Relaxed structures: ScTaO4

Hydrostatic pressure was applied to ScTaO4. The atoms and the lattice relaxed at each pressure.

ScTaO4 (P-4m2), at 2.5 GPa, relaxed in LDA (GPAW) (doubtful):
{"group": "P-4m2", "cell": {"a": 3.437, "c": 5.044}, "sites": [["O", "2g", 0, 0.5, 0.2877], ["O", "2g", 0, 0.5, 0.8138], ["Sc", "1c", 0.5, 0.5, 0.5], ["Ta", "1a", 0, 0, 0]]}

ScTaO4 (P-4m2), at 5 GPa, relaxed in LDA (GPAW) (doubtful):
{"group": "P-4m2", "cell": {"a": 3.428, "c": 5.017}, "sites": [["O", "2g", 0, 0.5, 0.2863], ["O", "2g", 0, 0.5, 0.8115], ["Sc", "1c", 0.5, 0.5, 0.5], ["Ta", "1a", 0, 0, 0]]}

ScTaO4 (P-4m2), at 7.5 GPa, relaxed in LDA (GPAW) (doubtful):
{"group": "P-4m2", "cell": {"a": 3.419, "c": 4.992}, "sites": [["O", "2g", 0, 0.5, 0.285], ["O", "2g", 0, 0.5, 0.8093], ["Sc", "1c", 0.5, 0.5, 0.5], ["Ta", "1a", 0, 0, 0]]}

ScTaO4 (P-4m2), at 10 GPa, relaxed in LDA (GPAW) (doubtful):
{"group": "P-4m2", "cell": {"a": 3.411, "c": 4.969}, "sites": [["O", "2g", 0, 0.5, 0.2838], ["O", "2g", 0, 0.5, 0.8072], ["Sc", "1c", 0.5, 0.5, 0.5], ["Ta", "1a", 0, 0, 0]]}
